Relaxed structures: WSi2

In WSi2, every Si atom was replaced by Ge or As. Each began in the structure of WSi2, and the atoms and the lattice relaxed within its symmetry.

WGe2 (I4/mmm), held on the lattice of WSi2, relaxed in PBE (VASP):
{"group": "I4/mmm", "cell": {"a": 3.229, "c": 7.868}, "sites": [["Ge", "4e", 0, 0, 0.3352], ["W", "2a", 0, 0, 0]]}
